Relaxed structures: BaPt2CuGa4

Films of BaPt2CuGa4 with (10-10) faces were cut to different thicknesses. Each has the bulk's composition, and bare surfaces. Indices refer to the conventional cell of the ordered crystal (R-3m). The in-plane lattice was held at the bulk's, and all atoms relaxed.

BaPt2CuGa4 (R-3m), relaxed in PBEsol:
{"group": "R-3m", "cell": {"a": 4.273, "c": 28.497}, "sites": [["Ba", "3a", 0, 0, 0], ["Cu", "3b", 0, 0, 0.5], ["Ga", "6c", 0, 0, 0.1334], ["Ga", "6c", 0, 0, 0.4097], ["Pt", "6c", 0, 0, 0.2266]]}

The (10-10) surface of BaPt2CuGa4 (R-3m), 3.7 Å film, relaxed in r2SCAN:
24
Lattice="28.914 0 0 0 4.2955 0 0 0 15.4672" pbc="T T F"
Ga 21.24 2.148 5.184
Ga 26.013 2.148 5.226
Cu 23.672 2.148 5.548
Ga 4.853 2.148 5.827
Pt 25.395 0 6.399
Pt 21.937 2.148 7.458
Ba 28.379 2.148 7.467
Ga 23.104 0 7.636
Ga 13.825 2.148 7.627
Ga 2.101 0 7.713
Cu 4.819 0 7.734
Ba 19.276 0 7.734
Pt 3.22 2.148 7.704
Ga 7.537 0 7.754
Ga 15.448 0 7.831
Pt 6.418 2.148 7.763
Ga 24.727 2.148 7.841
Ba 10.173 2.148 8
Pt 16.615 2.148 8.009
Pt 13.157 0 9.069
Ga 4.785 2.148 9.64
Cu 14.88 2.148 9.919
Ga 12.539 2.148 10.242
Ga 17.312 2.148 10.283

The (10-10) surface of BaPt2CuGa4 (R-3m), 3.7 Å film, relaxed in PBEsol:
24
Lattice="28.497 0 0 0 4.2733 0 0 0 15.4672" pbc="T T F"
Ga 20.901 2.137 5.164
Ga 25.684 2.137 5.185
Cu 23.353 2.137 5.579
Ga 4.797 2.137 5.811
Pt 25.122 0 6.353
Ga 22.774 0 7.387
Pt 21.583 2.137 7.442
Ba 27.946 2.137 7.477
Ga 13.598 2.137 7.582
Ga 2.046 0 7.703
Cu 4.75 0 7.734
Ba 18.998 0 7.734
Pt 3.172 2.137 7.695
Ga 7.453 0 7.764
Pt 6.327 2.137 7.773
Ga 24.398 2.137 7.885
Ba 10.05 2.137 7.99
Pt 16.413 2.137 8.025
Ga 15.222 0 8.081
Pt 12.874 0 9.114
Ga 4.702 2.137 9.657
Cu 14.643 2.137 9.889
Ga 12.312 2.137 10.283
Ga 17.095 2.137 10.303

The (10-10) surface of BaPt2CuGa4 (R-3m), 4.9 Å film, relaxed in r2SCAN:
32
Lattice="28.914 0 0 0 4.2955 0 0 0 16.7008" pbc="T T F"
Cu 5.529 0 5.815
Ga 25.762 2.148 5.791
Pt 4.041 2.148 5.969
Ga 6.55 2.148 6.105
Ga 3.012 0 6.49
Ba 10.19 2.148 6.525
Pt 25.058 0 6.564
Ga 7.705 0 7.205
Ga 22.584 0 7.244
Ga 13.568 2.148 7.323
Cu 23.852 2.148 7.543
Pt 16.125 2.148 7.697
Pt 12.528 0 8
Ga 15.088 0 8.259
Ga 26.78 0 8.35
Ba 0.648 2.148 8.279
Ba 18.628 0 8.422
Ga 4.188 2.148 8.441
Ga 21.41 2.148 8.351
Pt 6.748 2.148 8.701
Pt 3.151 0 9.003
Cu 24.338 0 9.157
Ga 5.708 0 9.378
Ga 11.571 2.148 9.496
Ga 25.606 2.148 9.457
Pt 23.132 2.148 10.137
Ba 9.086 0 10.175
Ga 16.264 2.148 10.211
Ga 12.726 0 10.595
Pt 15.235 0 10.732
Ga 22.428 0 10.91
Cu 13.747 2.148 10.886

The (10-10) surface of BaPt2CuGa4 (R-3m), 4.9 Å film, relaxed in PBEsol:
32
Lattice="28.497 0 0 0 4.2733 0 0 0 16.7008" pbc="T T F"
Ga 25.424 2.137 5.843
Cu 5.445 0 5.89
Pt 3.98 2.137 5.991
Ga 6.496 2.137 6.09
Ga 2.936 0 6.516
Ba 10.036 2.137 6.527
Pt 24.65 0 6.569
Ga 7.628 0 7.245
Ga 22.197 0 7.3
Ga 13.36 2.137 7.33
Cu 23.47 2.137 7.543
Pt 15.902 2.137 7.672
Pt 12.279 0 7.997
Ga 14.841 0 8.25
Ga 26.457 0 8.266
Ba 0.674 2.137 8.31
Ba 18.324 0 8.391
Ga 21.038 2.137 8.435
Ga 4.157 2.137 8.451
Pt 6.719 2.137 8.704
Pt 3.096 0 9.028
Cu 24.025 0 9.158
Ga 5.638 0 9.371
Ga 25.298 2.137 9.4
Ga 11.37 2.137 9.456
Pt 22.845 2.137 10.131
Ba 8.962 0 10.174
Ga 16.062 2.137 10.185
Ga 12.502 0 10.61
Pt 15.018 0 10.71
Cu 13.553 2.137 10.811
Ga 22.071 0 10.858
